Relaxed structures: Ba3Si6N4O9

One point defect at a time was put into Ba3Si6N4O9: N vacancy (site 1 of 2); O vacancy (site 1 of 3). The perfect cell has 44 atoms. Its lattice was held, and the atoms relaxed.

Ba3Si6N4O9 (P3), relaxed in PBEsol (VASP):
{"group": "P3", "cell": {"a": 7.266, "c": 6.779}, "sites": [["Ba", "1a", 0, 0, 0.5586], ["Ba", "1b", "1/3", "2/3", 0.6904], ["Ba", "1c", "2/3", "1/3", 0.7495], ["N", "1a", 0, 0, 0.0947], ["N", "3d", 0.4251, 0.2942, 0.1928], ["O", "3d", 0.008, 0.7195, 0.8141], ["O", "3d", 0.1189, 0.412, 0.1023], ["O", "3d", 0.3906, 0.0141, 0.4853], ["Si", "3d", 0.0398, 0.7864, 0.0433], ["Si", "3d", 0.4505, 0.0734, 0.2571]]}

A neutral N vacancy (site 1 of 2) in Ba3Si6N4O9 (P3), 44-atom cell, spin-polarized, relaxed in PBEsol (VASP):
{"group": "P3", "cell": {"a": 7.266, "c": 13.558}, "sites": [["Ba", "1a", 0, 0, 0.2796], ["Ba", "1a", 0, 0, 0.7751], ["Ba", "1b", "1/3", "2/3", 0.3447], ["Ba", "1b", "1/3", "2/3", 0.8485], ["Ba", "1c", "2/3", "1/3", 0.3735], ["Ba", "1c", "2/3", "1/3", 0.8756], ["N", "1a", 0, 0, 0.5474], ["N", "3d", 0.4219, 0.29, 0.0957], ["N", "3d", 0.4246, 0.2933, 0.5965], ["O", "3d", 0.0084, 0.73, 0.906], ["O", "3d", 0.0085, 0.7209, 0.4069], ["O", "3d", 0.1195, 0.4122, 0.5519], ["O", "3d", 0.1219, 0.4123, 0.0522], ["O", "3d", 0.3924, 0.014, 0.2428], ["O", "3d", 0.3938, 0.0149, 0.7434], ["Si", "3d", 0.0373, 0.7984, 0.021], ["Si", "3d", 0.0398, 0.7866, 0.5218], ["Si", "3d", 0.4513, 0.0732, 0.629], ["Si", "3d", 0.4524, 0.0723, 0.1284]]}

A neutral O vacancy (site 1 of 3) in Ba3Si6N4O9 (P3), 44-atom cell, relaxed in PBEsol (VASP):
43
Lattice="7.2655 0 0 -3.6328 6.2921 0 0 0 13.5581" pbc="T T T"
Si 0.577 1.634 0.305
Si 1.915 6.032 0.274
Si -2.423 5.09 0.455
N 7.223 0.037 0.683
O -0.717 2.607 0.672
O 1.646 4.452 0.699
N 4.51 0.8 1.189
N 1.96 1.866 1.327
N 4.207 3.655 1.303
Si 2.844 0.356 1.662
Si 5.264 2.33 1.702
Si 2.509 3.471 1.736
O 2.745 0.011 3.245
O 5.718 2.265 3.245
O 2.301 3.847 3.287
Ba 3.611 6.269 3.8
Ba -0.022 4.165 4.634
Ba 3.624 2.06 5.036
O 0.993 1.815 5.514
O -2.545 4.504 5.517
O 1.545 6.191 5.527
Si 0.644 1.594 7.072
Si -2.554 4.944 7.067
Si 1.94 6.029 7.08
N -3.623 6.289 7.406
O -0.612 2.594 7.483
O 1.708 4.454 7.539
O -1.064 5.549 7.478
N 4.663 0.829 8.075
N 2.029 1.856 8.088
N 4.251 3.617 8.084
Si 3.021 0.472 8.519
Si 5.377 2.368 8.52
Si 2.568 3.45 8.539
O 2.816 0.119 10.073
O 5.799 2.361 10.073
O 2.417 3.801 10.103
Ba 0.08 0.004 10.609
Ba 0.06 4.19 11.353
Ba 3.702 2.148 11.909
O 0.982 1.846 12.316
O 1.598 6.214 12.26
O -2.298 4.697 12.44
